Computed properties of Ca3Pt4Zn (I4/mmm)

This crystal was derived from Mg3Pt4Zn (I4/mmm) by replacing Mg by Ca.

How was it computed?
The geometry is from r2SCAN (our DFT code, 500 eV cutoff) under symmetry constraints. Values from PBEsol (our DFT code), the machine-learned potential PET-OMAD-S and optPBE-vdW (VASP) follow a separate relaxation.

Computing times, on virtual CPUs of a shared Intel Xeon server
Method | k-points | One run
r2SCAN (our DFT code) | 9×9×9 | 3.2 min on 1 CPU
PBEsol (our DFT code) | 9×9×9 | 97 s on 1 CPU
optPBE-vdW (VASP) | 9×9×9 | not given
r2SCAN+D3(BJ)-ATM (our DFT code) | 9×9×9 | 86 s on 1 CPU
HSE12s (our DFT code) | 7×7×7 | 2.1 min on 8 CPUs
PET-OMAD-S | n/a | under 1 s on 1 CPU
One run is the wall time to compute the 8-atom cell from scratch, at fixed geometry with those k-points, plus any analysis of its bands, orbitals and charges, which differs between methods.

A machine-learned potential finds that this structure, once disturbed, distorts and gains at least 11 meV per atom. optPBE-vdW is a nonlocal van der Waals functional whose exchange was fitted to molecular dimers. The density of states is a broadened average over interpolated bands, and can be 20% or more from the value at the Fermi level itself.

What does the calculation predict?
Property | r2SCAN | PBEsol | PET-OMAD-S | optPBE-vdW
Formation energy (eV/atom) | −0.735 | −0.635 | −0.639 | −0.775
Volume per atom (Å³) | 18.67 | 18.14 | 18.06 | 19.52
Bulk modulus (GPa) | n/a | 102 | 99 | n/a
Density of states at E_F (states/eV per atom) | 0.31 | 0.30 | n/a | 0.38
Shear modulus (GPa) | n/a | 29 | 31 | n/a
Debye temperature from elasticity (K) | n/a | 205 | 215 | n/a
Highest phonon at Γ (cm⁻¹) | 268 | 272 | 271 | n/a

It has no band gap in r2SCAN. It has none in HSE12s either.

What is known of its stability?
At 0 K, r2SCAN finds no imaginary vibration at the zone centre, though PET-OMAD-S finds it unstable, with imaginary vibration in a supercell of 32 atoms (down to 45i cm⁻¹).

Where are the atoms?
{"space_group": "I4/mmm (No. 139)", "abc_angstrom": [4.498, 4.498, 14.762], "angles": [90, 90, 90], "sites": [["Ca", "2a", 0, 0, 0], ["Ca", "4e", 0, 0, 0.251], ["Zn", "2b", 0, 0, 0.5], ["Pt", "8g", 0, 0.5, 0.116]]}